Relaxed structures from a DFT study of F on O's site in GeO2 (P42/mnm)

They can include metastable forms and reference structures, such as a clean host or a free molecule. Learned potentials proposed many of the starting structures, and made any amorphous part.

A periodic cell (FGe32O63, charge +1), relaxed in r2SCAN:
96
Lattice="0 8.8233 -5.7402 8.8233 0 -5.7402 -8.8233 0 -5.7402" pbc="T T T"
O 0.865 7.986 -15.808
O -1.347 7.479 -14.36
O 3.057 7.48 -14.355
O 0.867 3.525 -12.907
O -0.85 5.268 -12.919
Ge -2.196 6.63 -12.912
Ge 2.201 6.617 -12.919
O -3.558 7.974 -12.919
O 0.861 7.971 -12.922
O 5.264 7.956 -12.918
O -1.34 3.064 -11.482
Ge -4.405 4.419 -11.481
Ge -0.001 4.415 -11.481
O -3.054 5.769 -11.481
O 1.346 5.754 -11.481
O -5.762 7.486 -11.481
O -1.341 7.485 -11.481
O 3.062 7.47 -11.481
Ge 4.408 8.816 -11.481
O -0.837 0.868 -10.068
O 0.866 3.524 -10.055
O -3.545 3.561 -10.052
O -5.262 5.282 -10.052
Ge -2.196 6.629 -10.051
Ge -2.211 2.211 -10.05
Ge 2.278 2.28 -9.972
O 5.253 3.542 -10.043
O -0.849 5.268 -10.044
O 3.542 5.255 -10.043
Ge -6.613 6.614 -10.05
Ge 2.201 6.617 -10.044
Ge 6.593 6.594 -10.032
O -3.558 7.974 -10.044
O 0.86 7.971 -10.04
O 5.264 7.956 -10.044
O -5.736 3.09 -8.66
Ge 0.006 0.007 -8.616
Ge 4.406 -0.001 -8.609
O -3.067 1.343 -8.616
O 5.755 1.344 -8.607
O 1.362 1.361 -8.623
O -1.346 3.06 -8.615
O 3.089 3.091 -8.56
Ge -4.395 4.43 -8.621
Ge -0.002 4.407 -8.608
Ge 4.43 4.431 -8.601
O -7.48 5.757 -8.616
O -3.063 5.76 -8.627
O 1.344 5.756 -8.607
O 5.76 5.761 -8.596
O -1.348 7.478 -8.603
O 3.057 7.479 -8.608
O -5.298 0.868 -7.167
O -0.852 0.863 -7.183
O 3.55 0.858 -7.174
Ge -2.207 2.203 -7.179
Ge 2.202 2.203 -7.156
Ge 6.612 2.211 -7.173
Ge -6.548 2.276 -7.248
O -3.57 3.542 -7.179
O 0.856 3.549 -7.174
O 5.28 3.562 -7.17
O -5.282 5.255 -7.179
O -0.868 5.266 -7.178
O 3.562 5.282 -7.17
Ge -2.231 6.594 -7.191
Ge 2.21 6.614 -7.173
O 0.863 7.984 -7.155
Ge -4.409 0.001 -5.741
Ge -0.001 0.001 -5.741
F -7.487 1.335 -5.746
O -3.07 1.347 -5.741
O 1.342 1.342 -5.74
O 5.764 1.338 -5.741
O -5.782 3.043 -5.741
O -1.356 3.064 -5.741
O 3.066 3.068 -5.74
Ge -4.406 4.418 -5.741
Ge -0.008 4.41 -5.741
O -3.077 5.747 -5.741
O 1.338 5.764 -5.741
O -1.395 7.431 -5.741
Ge -0.113 8.712 -5.742
O -5.3 0.869 -4.315
O -0.853 0.862 -4.3
O 3.549 0.858 -4.308
Ge -2.207 2.203 -4.304
Ge 2.201 2.203 -4.324
O 0.856 3.55 -4.308
O -0.868 5.266 -4.304
Ge 0.004 0.006 -2.867
Ge 4.406 -0.001 -2.874
O 1.36 1.361 -2.859
O -1.346 3.059 -2.867
Ge -0.002 4.407 -2.874
O -0.839 0.866 -1.415

A periodic cell (FGe78O155, charge +1), relaxed in r2SCAN:
234
Lattice="0 13.235 2.8701 -13.235 0 2.8701 8.8233 4.4117 11.4803" pbc="T T T"
O -5.271 0.86 1.436
O -0.837 0.865 1.41
Ge -2.212 2.214 1.433
O -0.848 5.26 1.435
O -3.056 1.343 2.864
O -7.485 1.354 2.869
O 1.365 1.364 2.859
O -10.188 3.048 2.87
O -5.763 3.067 2.869
O -1.34 3.058 2.864
Ge -8.803 4.433 2.87
Ge -4.412 4.413 2.87
Ge 0.002 4.407 2.873
O 1.353 5.749 2.868
O -7.468 5.767 2.87
O -3.061 5.755 2.866
O -5.759 7.477 2.87
O -1.347 7.47 2.866
Ge -4.42 8.816 2.87
Ge -0.004 8.817 2.868
O -3.082 10.154 2.87
O -1.399 11.837 2.871
Ge -0.12 13.115 2.87
O -9.71 0.874 4.295
Ge -6.615 2.205 4.305
Ge -2.206 2.206 4.304
Ge 2.205 2.205 4.333
O -12.363 3.524 4.295
O -7.974 3.551 4.304
O -3.554 3.551 4.302
O 0.862 3.55 4.306
O -9.683 5.261 4.304
O -5.269 5.271 4.305
O -0.856 5.266 4.302
Ge -11.03 6.618 4.306
Ge -6.61 6.624 4.306
Ge -2.206 6.615 4.301
Ge 2.208 6.617 4.306
O -7.963 7.965 4.306
O -3.556 7.962 4.306
O 0.86 7.965 4.301
O -9.683 9.679 4.307
O -5.274 9.68 4.308
O -0.865 9.679 4.302
Ge -6.62 11.028 4.309
Ge -2.24 10.996 4.322
O -3.559 12.37 4.306
O 0.864 12.397 4.279
Ge -10.953 2.283 4.384
O -5.761 3.066 5.738
O -1.346 3.063 5.738
Ge -4.409 4.411 5.74
Ge 0 4.413 5.742
O -7.465 5.769 5.742
O -3.063 5.757 5.735
O 1.35 5.759 5.74
O -10.169 7.473 5.739
O -5.758 7.476 5.744
O -1.346 7.476 5.733
O 3.064 7.478 5.74
Ge -8.821 8.821 5.742
Ge -4.419 8.817 5.743
Ge 0 8.823 5.736
O -11.894 10.177 5.739
O -7.483 10.178 5.743
O 1.343 10.181 5.73
O -10.168 11.895 5.739
O -5.767 11.893 5.742
O -1.349 11.888 5.725
Ge -8.819 13.239 5.74
Ge -4.413 13.236 5.741
Ge 0.005 13.239 5.733
O -10.141 3.095 5.79
O 3.067 3.067 5.751
Ge -8.793 4.441 5.751
O -3.073 10.163 5.755
Ge -6.616 2.207 7.175
Ge -2.206 2.206 7.175
O -7.952 3.565 7.182
O -3.554 3.552 7.176
O 0.859 3.553 7.176
O 5.274 3.556 7.181
O -9.669 5.282 7.181
O -5.268 5.27 7.177
O -0.858 5.271 7.174
O 3.558 5.274 7.18
Ge -6.609 6.622 7.184
Ge -2.204 6.619 7.164
Ge 2.207 6.619 7.175
O -7.961 7.965 7.177
O -3.554 7.963 7.176
O 0.861 7.97 7.171
O -9.681 9.681 7.174
O -5.273 9.682 7.176
O -0.856 9.687 7.17
O 3.554 9.685 7.172
Ge -11.02 11.024 7.17
Ge -6.618 11.031 7.177
Ge -2.201 11.035 7.177
Ge 2.207 11.031 7.169
O -7.974 12.388 7.176
O -3.553 12.377 7.174
O 0.862 12.386 7.165
O -5.27 14.095 7.174
O -0.85 14.098 7.165
O -5.754 3.065 8.612
O -1.349 3.065 8.612
O 3.063 3.066 8.617
Ge -8.818 4.416 8.617
Ge -4.411 4.41 8.612
Ge 0.001 4.411 8.608
Ge 4.411 4.412 8.614
O -7.468 5.761 8.617
O -3.064 5.758 8.601
O 1.347 5.762 8.611
O 5.769 5.755 8.62
O -5.754 7.478 8.618
O -1.346 7.479 8.6
O 3.067 7.476 8.61
Ge -8.821 8.822 8.611
Ge -4.41 8.828 8.608
Ge 0.004 8.829 8.603
Ge 4.41 8.826 8.609
O -7.478 10.175 8.61
O -3.06 10.173 8.61
O 1.349 10.178 8.604
O -10.176 11.898 8.602
O -5.761 11.891 8.61
O -1.347 11.893 8.609
O 3.066 11.893 8.603
Ge -8.826 13.239 8.614
Ge -4.41 13.236 8.61
Ge -0.002 13.236 8.608
Ge 4.416 13.237 8.613
O -7.485 14.588 8.608
O -3.062 14.581 8.608
O 1.346 14.583 8.619
O 0.854 3.556 10.048
O -0.861 5.273 10.044
O 3.553 5.272 10.049
Ge -2.207 6.616 10.018
Ge 2.205 6.62 10.044
O -7.962 7.966 10.049
O -3.549 7.963 10.044
O 0.869 7.977 10.039
O 5.269 7.966 10.047
O -5.267 9.681 10.046
O -0.848 9.694 10.039
O 3.554 9.686 10.044
Ge -6.616 11.03 10.045
Ge -2.205 11.031 10.046
Ge 2.21 11.038 10.037
O -7.966 12.38 10.044
O -3.553 12.376 10.047
O 0.858 12.379 10.043
O 5.27 12.373 10.045
O -9.683 14.098 10.046
O -5.271 14.094 10.044
O -0.86 14.093 10.045
O 3.551 14.092 10.045
O -3.549 3.562 10.056
O -5.26 5.274 10.056
Ge -6.615 6.62 10.052
Ge 6.612 6.626 10.05
Ge 2.207 15.442 10.056
O -1.318 7.506 11.431
Ge -4.408 4.415 11.487
Ge -0.005 4.414 11.477
Ge 4.405 4.408 11.482
O -3.048 5.775 11.492
O 1.337 5.765 11.482
O 5.765 5.753 11.482
O -5.749 7.471 11.489
O 3.061 7.478 11.482
O 7.482 7.479 11.481
Ge -4.408 8.821 11.477
Ge 4.409 8.826 11.479
Ge 0.028 8.853 11.47
O -7.472 10.169 11.48
O -3.059 10.161 11.483
O 1.357 10.181 11.479
O 5.766 10.164 11.478
O -5.756 11.886 11.481
O -1.346 11.885 11.483
O 3.064 11.888 11.477
Ge -4.411 13.237 11.481
Ge -0.001 13.237 11.48
Ge 4.405 13.228 11.478
O -7.474 14.586 11.481
O -3.066 14.585 11.483
O 1.345 14.584 11.485
O 5.752 14.574 11.466
Ge -2.131 6.692 12.838
O -5.25 5.276 12.941
O -0.887 5.284 12.925
Ge 2.207 6.618 12.915
O -3.539 7.936 12.925
O 0.848 7.963 12.916
O 5.268 7.965 12.914
O -5.259 9.673 12.914
O -0.861 9.673 12.916
O 3.553 9.684 12.914
Ge -6.617 11.029 12.914
Ge -2.208 11.031 12.916
Ge 2.212 11.037 12.915
Ge 6.617 11.028 12.912
O -3.552 12.377 12.917
O 0.858 12.377 12.916
O 5.268 12.373 12.913
O -5.27 14.095 12.917
O -0.861 14.093 12.919
O 3.55 14.091 12.915
O 7.958 14.089 12.914
Ge -6.613 15.446 12.914
Ge -2.205 15.441 12.917
Ge 2.203 15.44 12.92
Ge 6.583 15.408 12.9
O 5.266 16.782 12.918
F -3.069 5.753 14.348
Ge -4.409 8.827 14.35
O -5.754 11.881 14.349
Ge -4.412 13.235 14.35
O -3.059 10.161 14.351
O -1.346 11.883 14.351
Ge 0.001 13.235 14.351
O -3.069 14.591 14.357
O 1.343 14.585 14.355
O -5.76 16.298 14.365
O -1.354 16.307 14.356
O 3.058 16.3 14.355
O -3.552 12.377 15.785
Ge -2.198 15.435 15.788
O -3.549 16.808 15.81
O 0.849 16.799 15.785

A periodic cell (FGe32O63, charge +1), relaxed in HSE06:
96
Lattice="0 8.8233 -5.7402 8.8233 0 -5.7402 -8.8233 0 -5.7402" pbc="T T T"
O 0.851 7.985 -15.81
O -1.354 7.472 -14.359
O 3.052 7.476 -14.356
O 0.869 3.531 -12.91
O -0.843 5.26 -12.918
Ge -2.196 6.628 -12.911
Ge 2.202 6.618 -12.919
O -3.565 7.981 -12.918
O 0.856 7.975 -12.922
O 5.259 7.959 -12.917
O -1.344 3.058 -11.481
Ge -4.404 4.42 -11.481
Ge 0.001 4.413 -11.481
O -3.048 5.775 -11.481
O 1.352 5.758 -11.481
O -5.767 7.482 -11.482
O -1.346 7.48 -11.481
O 3.057 7.465 -11.481
Ge 4.408 8.817 -11.481
O -0.838 0.853 -10.07
O 0.869 3.53 -10.052
O -3.548 3.567 -10.052
O -5.257 5.277 -10.053
Ge -2.197 6.628 -10.051
Ge -2.211 2.212 -10.049
Ge 2.282 2.283 -9.963
O 5.251 3.551 -10.044
O -0.843 5.26 -10.044
O 3.55 5.252 -10.044
Ge -6.613 6.614 -10.049
Ge 2.202 6.618 -10.044
Ge 6.592 6.593 -10.032
O -3.565 7.981 -10.044
O 0.855 7.975 -10.04
O 5.259 7.959 -10.046
O -5.739 3.086 -8.658
Ge 0.004 0.006 -8.615
Ge 4.406 -0.001 -8.606
O -3.062 1.35 -8.615
O 5.76 1.35 -8.607
O 1.368 1.369 -8.621
O -1.35 3.054 -8.615
O 3.085 3.087 -8.563
Ge -4.394 4.431 -8.623
Ge -0.002 4.408 -8.606
Ge 4.43 4.431 -8.599
O -7.474 5.761 -8.615
O -3.06 5.764 -8.623
O 1.349 5.76 -8.607
O 5.764 5.765 -8.599
O -1.354 7.471 -8.604
O 3.053 7.476 -8.607
Ge -6.544 2.281 -7.257
O -5.293 0.871 -7.171
O -0.849 0.858 -7.182
O 3.554 0.854 -7.174
Ge -2.206 2.203 -7.178
Ge 2.204 2.205 -7.154
Ge 6.612 2.212 -7.173
O -3.573 3.551 -7.179
O 0.851 3.555 -7.174
O 5.276 3.567 -7.17
O -5.273 5.253 -7.179
O -0.865 5.261 -7.177
O 3.567 5.278 -7.17
Ge -2.232 6.593 -7.191
Ge 2.211 6.613 -7.173
O 0.85 7.984 -7.153
Ge -4.412 0.003 -5.742
Ge 0 0.001 -5.741
F -7.483 1.34 -5.745
O 1.347 1.348 -5.741
O 5.768 1.345 -5.741
O -3.066 1.352 -5.741
O -5.791 3.034 -5.741
O -1.36 3.059 -5.741
O 3.062 3.064 -5.741
Ge -4.403 4.421 -5.741
Ge -0.008 4.409 -5.741
O -3.074 5.75 -5.741
O 1.345 5.769 -5.741
O -1.4 7.426 -5.741
Ge -0.128 8.697 -5.741
O -5.293 0.871 -4.313
O -0.849 0.857 -4.301
O 3.554 0.854 -4.308
Ge -2.206 2.203 -4.304
Ge 2.204 2.205 -4.328
O 0.852 3.555 -4.308
O -0.865 5.261 -4.306
Ge 0.004 0.005 -2.868
Ge 4.407 -0.001 -2.876
O 1.368 1.368 -2.861
O -1.35 3.054 -2.867
Ge -0.002 4.408 -2.876
O -0.84 0.852 -1.413

A periodic cell (FGe32O63, net moment 1 μB), relaxed in HSE06:
96
Lattice="0 8.8233 -5.7402 8.8233 0 -5.7402 -8.8233 0 -5.7402" pbc="T T T"
O 0.853 7.981 -15.808
O -1.351 7.474 -14.36
O 3.055 7.477 -14.355
Ge 4.407 8.822 -14.347
O 0.869 3.531 -12.911
O -0.848 5.265 -12.918
Ge -2.197 6.628 -12.911
Ge 2.202 6.618 -12.919
O -3.56 7.976 -12.918
O 0.857 7.972 -12.921
O 5.261 7.957 -12.917
O -1.344 3.061 -11.481
Ge -4.404 4.42 -11.481
Ge 0 4.414 -11.481
O -3.052 5.772 -11.481
O 1.351 5.757 -11.481
O -5.765 7.482 -11.481
O -1.343 7.482 -11.481
O 3.059 7.468 -11.481
Ge 4.408 8.817 -11.481
O -0.843 0.855 -10.068
O 0.868 3.531 -10.052
O -3.546 3.565 -10.053
O -5.259 5.279 -10.053
Ge -2.197 6.628 -10.051
Ge -2.21 2.211 -10.049
Ge 2.281 2.282 -9.964
O 5.255 3.55 -10.042
O -0.847 5.265 -10.045
O 3.549 5.257 -10.042
Ge -6.614 6.614 -10.049
Ge 2.202 6.618 -10.044
Ge 6.592 6.593 -10.032
O -3.56 7.976 -10.045
O 0.857 7.972 -10.042
O 5.261 7.957 -10.046
O -5.737 3.088 -8.661
Ge 0.005 0.006 -8.614
O -3.065 1.348 -8.615
O 5.758 1.348 -8.607
O 1.365 1.365 -8.616
O -1.348 3.057 -8.614
O 3.087 3.089 -8.561
Ge -4.394 4.431 -8.623
Ge -0.003 4.408 -8.607
Ge 4.43 4.431 -8.599
O -7.476 5.759 -8.615
O -3.062 5.762 -8.622
O 1.347 5.758 -8.607
O 5.762 5.762 -8.6
O -1.351 7.474 -8.603
O 3.055 7.478 -8.608
Ge 4.407 8.822 -8.615
Ge -6.543 2.282 -7.257
O -5.293 0.87 -7.17
O -0.852 0.859 -7.181
O 3.553 0.856 -7.173
Ge -2.206 2.203 -7.178
Ge 2.203 2.204 -7.154
Ge 6.613 2.211 -7.173
O -3.568 3.55 -7.181
O 0.853 3.553 -7.173
O 5.277 3.565 -7.169
O -5.274 5.257 -7.181
O -0.867 5.263 -7.177
O 3.564 5.279 -7.169
Ge -2.231 6.593 -7.191
Ge 2.21 6.614 -7.173
O 0.852 7.98 -7.155
Ge -4.41 0.002 -5.741
Ge -0.001 0 -5.741
F -7.491 1.333 -5.743
O 1.345 1.345 -5.741
O 5.765 1.343 -5.741
O -3.067 1.351 -5.741
O -5.783 3.042 -5.741
O -1.357 3.062 -5.741
O 3.064 3.066 -5.741
Ge -4.405 4.42 -5.741
Ge -0.008 4.409 -5.741
O -3.076 5.748 -5.741
O 1.342 5.766 -5.741
O -1.397 7.428 -5.741
Ge -0.124 8.7 -5.741
O -5.293 0.87 -4.312
O -0.852 0.859 -4.301
O 3.553 0.856 -4.309
Ge -2.206 2.203 -4.303
Ge 2.203 2.204 -4.328
O 0.854 3.553 -4.309
O -0.867 5.263 -4.306
Ge 0.005 0.006 -2.869
O 1.364 1.365 -2.866
O -1.348 3.057 -2.867
Ge -0.003 4.409 -2.875
O -0.843 0.854 -1.414

A periodic cell (FGe32O63, charge +1), relaxed in DD-RSH-CAM:
96
Lattice="0 8.8233 -5.7402 8.8233 0 -5.7402 -8.8233 0 -5.7402" pbc="T T T"
O 0.844 7.986 -15.81
O -1.358 7.468 -14.358
O 3.049 7.472 -14.355
O 0.869 3.535 -12.911
O -0.839 5.256 -12.918
Ge -2.197 6.627 -12.911
Ge 2.202 6.619 -12.919
O -3.569 7.985 -12.918
O 0.852 7.978 -12.922
O 5.256 7.962 -12.916
O -1.346 3.055 -11.481
Ge -4.404 4.42 -11.481
Ge 0.002 4.412 -11.481
O -3.045 5.779 -11.481
O 1.355 5.761 -11.481
O -5.771 7.479 -11.482
O -1.349 7.476 -11.481
O 3.053 7.462 -11.481
Ge 4.408 8.817 -11.481
O -0.838 0.846 -10.071
O 0.869 3.534 -10.051
O -3.551 3.57 -10.052
O -5.254 5.274 -10.053
Ge -2.198 6.627 -10.052
Ge -2.211 2.212 -10.049
Ge 2.28 2.281 -9.962
O 5.248 3.555 -10.044
O 3.555 5.25 -10.044
O -0.838 5.256 -10.045
Ge -6.612 6.614 -10.049
Ge 2.202 6.619 -10.044
Ge 6.593 6.594 -10.033
O -3.57 7.985 -10.044
O 0.852 7.978 -10.04
O 5.256 7.962 -10.046
O -5.743 3.082 -8.656
Ge 0.004 0.005 -8.615
Ge 4.407 -0.001 -8.605
O -3.059 1.354 -8.615
O 1.372 1.372 -8.62
O 5.763 1.354 -8.607
O -1.353 3.051 -8.615
O 3.081 3.083 -8.566
Ge -4.394 4.431 -8.623
Ge -0.002 4.408 -8.606
Ge 4.43 4.431 -8.599
O -7.47 5.764 -8.615
O -3.057 5.767 -8.622
O 1.353 5.764 -8.607
O 5.767 5.768 -8.601
O -1.358 7.467 -8.605
O 3.05 7.473 -8.607
Ge 4.407 8.822 -8.617
Ge -6.545 2.28 -7.259
O -5.289 0.871 -7.172
O -0.846 0.854 -7.182
O 3.557 0.851 -7.174
Ge -2.206 2.203 -7.178
Ge 2.205 2.206 -7.154
Ge 6.612 2.213 -7.173
O -3.575 3.555 -7.178
O 0.849 3.558 -7.174
O 5.272 3.571 -7.17
O -5.269 5.25 -7.179
O -0.862 5.258 -7.176
O 3.57 5.274 -7.17
Ge -2.231 6.593 -7.19
Ge 2.211 6.613 -7.173
O 0.843 7.985 -7.153
Ge -4.413 0.004 -5.742
Ge 0 0.001 -5.741
F -7.479 1.344 -5.745
O 5.771 1.35 -5.741
O -3.063 1.356 -5.741
O 1.351 1.352 -5.741
O -5.797 3.028 -5.741
O -1.363 3.055 -5.741
O 3.059 3.061 -5.741
Ge -4.402 4.422 -5.741
Ge -0.007 4.409 -5.741
O -3.072 5.753 -5.741
O 1.349 5.772 -5.741
O -1.401 7.424 -5.741
Ge -0.13 8.695 -5.741
O -5.289 0.871 -4.312
O -0.846 0.854 -4.301
O 3.557 0.851 -4.308
Ge -2.206 2.203 -4.303
Ge 2.205 2.206 -4.328
O 0.849 3.558 -4.308
O -0.862 5.258 -4.306
Ge 0.003 0.005 -2.868
O 1.371 1.372 -2.862
O -1.352 3.051 -2.867
Ge -0.002 4.408 -2.877
O -0.839 0.845 -1.413

A periodic cell (FGe32O63, net moment 1 μB), relaxed in DD-RSH-CAM:
96
Lattice="0 8.8233 -5.7402 8.8233 0 -5.7402 -8.8233 0 -5.7402" pbc="T T T"
O 0.847 7.982 -15.809
O -1.355 7.47 -14.359
O 3.052 7.474 -14.355
Ge 4.407 8.822 -14.346
O 0.868 3.535 -12.912
O -0.844 5.261 -12.918
Ge -2.198 6.627 -12.911
Ge 2.202 6.619 -12.919
O -3.564 7.98 -12.918
O 0.853 7.975 -12.921
O 5.258 7.96 -12.916
O -1.347 3.057 -11.481
Ge -4.404 4.42 -11.481
Ge 0.001 4.413 -11.481
O -3.049 5.775 -11.481
O 1.354 5.76 -11.481
O -5.768 7.479 -11.481
O -1.347 7.478 -11.481
O 3.056 7.465 -11.481
Ge 4.408 8.817 -11.481
O -0.843 0.848 -10.068
O 0.868 3.535 -10.051
O -3.55 3.568 -10.053
O -5.256 5.276 -10.053
Ge -2.198 6.627 -10.051
Ge -2.21 2.212 -10.049
Ge 2.28 2.281 -9.963
O 5.253 3.554 -10.042
O -0.844 5.261 -10.045
O 3.553 5.255 -10.042
Ge -6.613 6.614 -10.049
Ge 2.202 6.619 -10.043
Ge 6.593 6.594 -10.033
O -3.564 7.981 -10.045
O 0.853 7.975 -10.042
O 5.258 7.96 -10.046
O -5.74 3.085 -8.659
Ge 0.005 0.006 -8.614
O -3.062 1.352 -8.615
O 1.368 1.369 -8.615
O 5.761 1.351 -8.607
O -1.351 3.054 -8.614
O 3.083 3.086 -8.563
Ge -4.394 4.431 -8.623
Ge -0.003 4.409 -8.607
Ge 4.43 4.431 -8.599
O -7.473 5.762 -8.615
O -3.059 5.765 -8.621
O 1.351 5.762 -8.607
O 5.765 5.765 -8.602
O -1.356 7.47 -8.604
O 3.052 7.474 -8.608
Ge 4.408 8.822 -8.616
Ge -6.544 2.281 -7.259
O -5.289 0.87 -7.172
O -0.849 0.855 -7.181
O 3.556 0.853 -7.173
Ge -2.206 2.203 -7.178
Ge 2.204 2.205 -7.153
Ge 6.613 2.212 -7.173
O -3.57 3.554 -7.18
O 0.85 3.557 -7.173
O 5.274 3.568 -7.169
O -5.27 5.255 -7.18
O -0.864 5.26 -7.176
O 3.568 5.276 -7.169
Ge -2.231 6.594 -7.19
Ge 2.211 6.614 -7.174
O 0.846 7.981 -7.154
Ge -4.411 0.003 -5.741
Ge -0.001 0 -5.741
F -7.487 1.337 -5.743
O 1.349 1.349 -5.741
O 5.768 1.347 -5.741
O -3.064 1.355 -5.74
O -5.788 3.037 -5.741
O -1.36 3.058 -5.741
O 3.061 3.062 -5.741
Ge -4.404 4.421 -5.741
Ge -0.007 4.409 -5.741
O -3.073 5.751 -5.741
O 1.347 5.769 -5.741
O -1.399 7.426 -5.741
Ge -0.126 8.698 -5.741
O -5.289 0.87 -4.311
O -0.849 0.855 -4.301
O 3.556 0.853 -4.309
Ge -2.206 2.203 -4.303
Ge 2.204 2.205 -4.329
O 0.851 3.557 -4.309
O -0.864 5.26 -4.306
Ge 0.004 0.005 -2.869
O 1.368 1.369 -2.868
O -1.351 3.054 -2.867
Ge -0.003 4.409 -2.876
O -0.843 0.848 -1.414
